Relaxed structures: Cs2SrCdAs2

In Cs2SrCdAs2, one As atom in 16 was replaced by P or Ge. All runs used one cell of 48 atoms, in which the atoms and the lattice relaxed.

Cs2SrCdAs2 (P-4m2), relaxed in r2SCAN+rVV10:
{"group": "P-4m2", "cell": {"a": 4.973, "c": 8.468}, "sites": [["As", "2g", 0, 0.5, 0.8067], ["Cd", "1b", 0.5, 0.5, 0], ["Cs", "2g", 0, 0.5, 0.3635], ["Sr", "1a", 0, 0, 0]]}

P substituting for As in Cs2SrCdAs2 (P-4m2), 1 in 16, relaxed in HSE06:
{"group": "Fmm2", "cell": {"a": 20.056, "b": 20.062, "c": 17.195}, "sites": [["As", "4a", 0, 0, 0.22], ["As", "8b", 0.25, 0.25, 0.2201], ["As", "8c", 0, 0.2499, 0.7203], ["As", "8d", 0.2494, 0, 0.7205], ["As", "16e", 0.1248, 0.125, 0.5303], ["As", "16e", 0.125, 0.1247, 0.0299], ["Cd", "8d", 0.1234, 0, 0.6255], ["Cd", "8d", 0.1248, 0, 0.1246], ["Cd", "16e", 0.1249, 0.2498, 0.6252], ["Cs", "4a", 0, 0, 0.4451], ["Cs", "4a", 0, 0, 0.9435], ["Cs", "8b", 0.25, 0.25, 0.4452], ["Cs", "8c", 0, 0.2497, 0.4455], ["Cs", "8d", 0.2494, 0, 0.4454], ["Cs", "16e", 0.1242, 0.1239, 0.8044], ["Cs", "16e", 0.1251, 0.125, 0.305], ["P", "4a", 0, 0, 0.7148], ["Sr", "8c", 0, 0.1242, 0.6259], ["Sr", "8c", 0, 0.1251, 0.1251], ["Sr", "16e", 0.2499, 0.1248, 0.6251]]}

P substituting for As in Cs2SrCdAs2 (P-4m2), 1 in 16, relaxed in PBEsol:
{"group": "Fmm2", "cell": {"a": 19.724, "b": 19.735, "c": 16.844}, "sites": [["As", "4a", 0, 0, 0.222], ["As", "8b", 0.25, 0.25, 0.2222], ["As", "8c", 0, 0.25, 0.2223], ["As", "8d", 0.2495, 0, 0.7225], ["As", "16e", 0.1247, 0.125, 0.5284], ["As", "16e", 0.125, 0.1247, 0.0278], ["Cd", "8d", 0.1234, 0, 0.6257], ["Cd", "8d", 0.1248, 0, 0.1246], ["Cd", "16e", 0.1249, 0.2499, 0.6252], ["Cs", "4a", 0, 0, 0.4448], ["Cs", "4a", 0, 0, 0.9426], ["Cs", "8b", 0.25, 0.25, 0.4447], ["Cs", "8c", 0, 0.2497, 0.4451], ["Cs", "8d", 0.2494, 0, 0.445], ["Cs", "16e", 0.1241, 0.1239, 0.8048], ["Cs", "16e", 0.1251, 0.125, 0.3055], ["P", "4a", 0, 0, 0.7171], ["Sr", "8c", 0, 0.1243, 0.626], ["Sr", "8c", 0, 0.125, 0.125], ["Sr", "16e", 0.2499, 0.1248, 0.6251]]}

P substituting for As in Cs2SrCdAs2 (P-4m2), 1 in 16, relaxed in r2SCAN:
{"group": "Fmm2", "cell": {"a": 20.027, "b": 20.031, "c": 17.133}, "sites": [["As", "4a", 0, 0, 0.2206], ["As", "8b", 0.25, 0.25, 0.2207], ["As", "8c", 0, 0.2499, 0.7208], ["As", "8d", 0.2494, 0, 0.721], ["As", "16e", 0.1248, 0.125, 0.5298], ["As", "16e", 0.125, 0.1247, 0.0293], ["Cd", "8d", 0.1235, 0, 0.6256], ["Cd", "8d", 0.1248, 0, 0.1245], ["Cd", "16e", 0.1249, 0.2498, 0.6252], ["Cs", "4a", 0, 0, 0.4443], ["Cs", "4a", 0, 0, 0.9423], ["Cs", "8b", 0.25, 0.25, 0.4443], ["Cs", "8c", 0, 0.2497, 0.4446], ["Cs", "8d", 0.2494, 0, 0.4445], ["Cs", "16e", 0.1242, 0.1239, 0.8053], ["Cs", "16e", 0.1251, 0.125, 0.3059], ["P", "4a", 0, 0, 0.7158], ["Sr", "8c", 0, 0.1243, 0.6259], ["Sr", "8c", 0, 0.125, 0.125], ["Sr", "16e", 0.2499, 0.1248, 0.6251]]}

P substituting for As in Cs2SrCdAs2 (P-4m2), 1 in 16, relaxed in r2SCAN+rVV10:
{"group": "Fmm2", "cell": {"a": 19.867, "b": 19.875, "c": 16.913}, "sites": [["As", "4a", 0, 0, 0.2217], ["As", "8b", 0.25, 0.25, 0.2219], ["As", "8c", 0, 0.25, 0.222], ["As", "8d", 0.2496, 0, 0.7221], ["As", "16e", 0.1247, 0.125, 0.5287], ["As", "16e", 0.125, 0.1247, 0.028], ["Cd", "8d", 0.1236, 0, 0.6257], ["Cd", "8d", 0.1248, 0, 0.1245], ["Cd", "16e", 0.1249, 0.2498, 0.6252], ["Cs", "4a", 0, 0, 0.4433], ["Cs", "4a", 0, 0, 0.9407], ["Cs", "8b", 0.25, 0.25, 0.4432], ["Cs", "8c", 0, 0.2496, 0.4436], ["Cs", "8d", 0.2494, 0, 0.4435], ["Cs", "16e", 0.1242, 0.124, 0.8064], ["Cs", "16e", 0.1251, 0.125, 0.307], ["P", "4a", 0, 0, 0.7174], ["Sr", "8c", 0, 0.1242, 0.6261], ["Sr", "8c", 0, 0.125, 0.1249], ["Sr", "16e", 0.25, 0.1248, 0.6251]]}

Ge substituting for As in Cs2SrCdAs2 (P-4m2), 1 in 16, spin-polarized, relaxed in HSE06:
{"group": "Fmm2", "cell": {"a": 20.047, "b": 20.113, "c": 17.299}, "sites": [["As", "4a", 0, 0, 0.0299], ["As", "8b", 0.25, 0.25, 0.0307], ["As", "8c", 0, 0.2495, 0.0304], ["As", "8d", 0.2474, 0, 0.5311], ["As", "16e", 0.1252, 0.1247, 0.2188], ["As", "16e", 0.1265, 0.1255, 0.7212], ["Cd", "8c", 0, 0.1235, 0.623], ["Cd", "8c", 0, 0.1251, 0.1237], ["Cd", "16e", 0.2496, 0.1251, 0.6263], ["Cs", "4a", 0, 0, 0.2993], ["Cs", "4a", 0, 0, 0.8058], ["Cs", "8b", 0.25, 0.25, 0.3045], ["Cs", "8c", 0, 0.2494, 0.8038], ["Cs", "8d", 0.2483, 0, 0.3059], ["Cs", "16e", 0.1258, 0.1251, 0.9459], ["Cs", "16e", 0.1263, 0.1278, 0.4442], ["Ge", "4a", 0, 0, 0.5255], ["Sr", "8d", 0.1244, 0, 0.629], ["Sr", "8d", 0.1259, 0, 0.1237], ["Sr", "16e", 0.125, 0.2499, 0.6255]]}

Ge substituting for As in Cs2SrCdAs2 (P-4m2), 1 in 16, spin-polarized, relaxed in PBEsol:
{"group": "Fmm2", "cell": {"a": 19.718, "b": 19.774, "c": 16.939}, "sites": [["As", "4a", 0, 0, 0.0278], ["As", "8b", 0.25, 0.25, 0.0287], ["As", "8c", 0, 0.2496, 0.0283], ["As", "8d", 0.2474, 0, 0.5292], ["As", "16e", 0.1251, 0.1247, 0.2209], ["As", "16e", 0.1266, 0.1255, 0.7233], ["Cd", "8c", 0, 0.1233, 0.6227], ["Cd", "8c", 0, 0.1251, 0.1238], ["Cd", "16e", 0.2497, 0.1249, 0.6263], ["Cs", "4a", 0, 0, 0.3], ["Cs", "4a", 0, 0, 0.8058], ["Cs", "8b", 0.25, 0.25, 0.3052], ["Cs", "8c", 0, 0.2493, 0.8043], ["Cs", "8d", 0.2484, 0, 0.3064], ["Cs", "16e", 0.1258, 0.125, 0.9454], ["Cs", "16e", 0.1261, 0.1276, 0.4438], ["Ge", "4a", 0, 0, 0.5236], ["Sr", "8d", 0.1239, 0, 0.6287], ["Sr", "8d", 0.1258, 0, 0.1238], ["Sr", "16e", 0.125, 0.2498, 0.6254]]}

Ge substituting for As in Cs2SrCdAs2 (P-4m2), 1 in 16, spin-polarized, relaxed in r2SCAN:
{"group": "Fmm2", "cell": {"a": 20.015, "b": 20.074, "c": 17.234}, "sites": [["As", "4a", 0, 0, 0.0295], ["As", "8b", 0.25, 0.25, 0.0302], ["As", "8c", 0, 0.2496, 0.0297], ["As", "8d", 0.2474, 0, 0.5305], ["As", "16e", 0.1252, 0.1247, 0.2194], ["As", "16e", 0.1266, 0.1255, 0.7219], ["Cd", "8c", 0, 0.1232, 0.6226], ["Cd", "8c", 0, 0.1251, 0.1237], ["Cd", "16e", 0.2496, 0.1251, 0.6264], ["Cs", "4a", 0, 0, 0.2999], ["Cs", "4a", 0, 0, 0.8065], ["Cs", "8b", 0.25, 0.25, 0.3056], ["Cs", "8c", 0, 0.2493, 0.8047], ["Cs", "8d", 0.2484, 0, 0.3069], ["Cs", "16e", 0.1258, 0.1251, 0.945], ["Cs", "16e", 0.1264, 0.1277, 0.4432], ["Ge", "4a", 0, 0, 0.5253], ["Sr", "8d", 0.1243, 0, 0.6289], ["Sr", "8d", 0.1259, 0, 0.1237], ["Sr", "16e", 0.1249, 0.2498, 0.6255]]}

Ge substituting for As in Cs2SrCdAs2 (P-4m2), 1 in 16, spin-polarized, relaxed in r2SCAN+rVV10:
{"group": "Fmm2", "cell": {"a": 19.855, "b": 19.922, "c": 17.006}, "sites": [["As", "4a", 0, 0, 0.0281], ["As", "8b", 0.25, 0.25, 0.0289], ["As", "8c", 0, 0.2495, 0.0285], ["As", "8d", 0.2473, 0, 0.5293], ["As", "16e", 0.1252, 0.1247, 0.2206], ["As", "16e", 0.1265, 0.1255, 0.7231], ["Cd", "8c", 0, 0.1234, 0.6229], ["Cd", "8c", 0, 0.1251, 0.1237], ["Cd", "16e", 0.2496, 0.1251, 0.6263], ["Cs", "4a", 0, 0, 0.3007], ["Cs", "4a", 0, 0, 0.8078], ["Cs", "8b", 0.25, 0.25, 0.3068], ["Cs", "8c", 0, 0.2494, 0.806], ["Cs", "8d", 0.2485, 0, 0.308], ["Cs", "16e", 0.1259, 0.125, 0.9439], ["Cs", "16e", 0.1261, 0.1276, 0.4421], ["Ge", "4a", 0, 0, 0.5242], ["Sr", "8d", 0.124, 0, 0.6289], ["Sr", "8d", 0.1259, 0, 0.1236], ["Sr", "16e", 0.1249, 0.2498, 0.6255]]}
